Relaxed structures: Ga4AlBN6

In Ga4AlBN6, every Ga atom was replaced by Sc or In. Each began in the structure of Ga4AlBN6, and the atoms and the lattice relaxed within its symmetry.

Sc4AlBN6 (P3m1), held on the lattice of Ga4AlBN6, relaxed in PBEsol (VASP):
{"group": "P3m1", "cell": {"a": 3.086, "c": 15.032}, "sites": [["Al", "1c", "2/3", "1/3", 0.6423], ["B", "1a", 0, 0, 0.5186], ["N", "1a", 0, 0, 0.3087], ["N", "1a", 0, 0, 0.6148], ["N", "1a", 0, 0, 0.943], ["N", "1c", "2/3", "1/3", 0.1259], ["N", "1c", "2/3", "1/3", 0.494], ["N", "1c", "2/3", "1/3", 0.7617], ["Sc", "1a", 0, 0, 0.1765], ["Sc", "1a", 0, 0, 0.8107], ["Sc", "1c", "2/3", "1/3", 0.36], ["Sc", "1c", "2/3", "1/3", 0.9937]]}
